Crystal record: Ag6InAl (R-3)

The starting structure is a calculated one from the Alexandria database (agm003766544).

Our DFT code relaxed the cell in r2SCAN, with our DFT code's soft PAW datasets, plane waves to 500 eV, Gaussian smearing of 0.1 eV. A copy was also relaxed with PBEsol (our DFT code) and the machine-learned potential MACE-MPA-0.

Computing times, on virtual CPUs of a shared AMD EPYC server
Method | k-points | One run
r2SCAN (our DFT code) | 7×7×7 | 67 s on 1 CPU
r2SCAN (VASP) | 7×7×7 | not given
PBEsol (our DFT code) | 7×7×7 | 46 s on 1 CPU
r2SCAN+SOC (our DFT code) | 7×7×7 | 73 s on 2 CPUs
HSE06 (our DFT code) | 7×7×7 | 53 s on 8 CPUs
HSEsol (our DFT code) | 7×7×7 | 58 s on 8 CPUs
MACE-MPA-0 | n/a | under 1 s on 1 CPU
One run is the wall time to compute the 8-atom cell from scratch, at fixed geometry with those k-points, plus any analysis of its bands, orbitals and charges, which differs between methods.

The density of states is a broadened average over interpolated bands, and can be 20% or more from the value at the Fermi level itself.

The crystal is trigonal (R-3). Its primitive cell in fractional coordinates:
a, b, c = 5.271, 5.271, 5.271 Å; α, β, γ = 93.44°, 93.44°, 93.44°
Al 0.5 0.5 0.5
Ag 0.2523 0.5395 0.9412
Ag 0.7477 0.4605 0.0588
Ag 0.9412 0.2523 0.5395
Ag 0.0588 0.7477 0.4605
Ag 0.5395 0.9412 0.2523
Ag 0.4605 0.0588 0.7477
In 0 0 0

At 0 K, PBEsol finds no imaginary vibration at the zone centre, though MACE-MPA-0 finds it unstable, with imaginary vibration at the zone centre (down to 42i cm⁻¹).

Property | r2SCAN | PBEsol | MACE-MPA-0
Formation energy (eV/atom) | 0.010 | −0.026 | 0.000
Volume per atom (Å³) | 18.21 | 17.61 | 18.99
Bulk modulus (GPa) | n/a | 98 | 70
Density of states at E_F (states/eV per atom) | 0.23 | 0.24 | n/a
Highest phonon at Γ (cm⁻¹) | n/a | 231 | 212

It has no band gap in r2SCAN. It has none in HSE06 or HSEsol either.